Monoclinic Mg2ZrTi3O10 from first principles

This crystal was modelled from MgTi2O5 (Cmcm) by replacing 25% of the Ti by Zr in an ordered pattern.

How was it computed?
We optimised the atoms and lattice with plane-wave HSE06, keeping the symmetry. For comparison we relaxed it with r2SCAN and the machine-learned potential SevenNet-0+D3(BJ).

Computing times, on virtual CPUs of a shared AMD EPYC server
Method | k-points | One run
HSE06 | 5×5×2 | 1.7 min on 2 CPUs
r2SCAN | 7×7×2 | 1.7 min on 1 CPU
DD-r2SCANH | 4×4×1 | 2 min on 1 CPU
SevenNet-0+D3(BJ) | n/a | under 1 s on 1 CPU
One run is the wall time to compute the 16-atom cell from scratch, at fixed geometry with those k-points, plus any analysis of its bands, orbitals and charges, which differs between methods. One run of DD-r2SCANH leaves out the run for its permittivity. Semilocal runs correct the energies, forces and stresses of HSE06 for a coarse k-mesh, and a single run's time leaves them out.

The HSE06 k-mesh is coarse, which can put its gap about 0.05 eV off.

Where are the atoms?
The crystal is monoclinic, Cm (No. 8), with a = 9.869 Å, b = 3.790 Å, c = 10.099 Å, β = 91.2°. Its sites are O 2a (0.781, 0, 0.7545), 2a (0.221, 0, 0.2398), 2a (0.044, 0, 0.8869), 2a (0.960, 0, 0.1101), 2a (0.938, 0, 0.3926), 2a (0.040, 0, 0.6193), 2a (0.315, 0, 0.9383), 2a (0.690, 0, 0.0565), 2a (0.693, 0, 0.4400), 2a (0.313, 0, 0.5734); Mg 2a (0.195, 0, 0.7536), 2a (0.810, 0, 0.2398); Zr 2a (0.133, 0, 0.4305); Ti 2a (0.866, 0, 0.5723), 2a (0.867, 0, 0.9318), 2a (0.136, 0, 0.0607).

What does the calculation predict?
Property | HSE06 | r2SCAN | SevenNet-0+D3(BJ)
Band gap (eV) | 4.73 | 3.40 | n/a
Formation energy (eV/atom) | −3.193 | −3.318 | −3.089
Volume per atom (Å³) | 11.80 | 11.88 | 12.02
Bulk modulus (GPa) | n/a | n/a | 155
Shear modulus (GPa) | n/a | n/a | 59
Debye temperature from elasticity (K) | n/a | n/a | 574

In HSE06 the gap is nearly direct.

What is known of its stability?
At 0 K, HSE06 finds no imaginary vibration at the zone centre. Its HSE06 energy of mixing from MgTi2O5 and MgZr2O5 in the Cmcm structure is +17 meV/atom.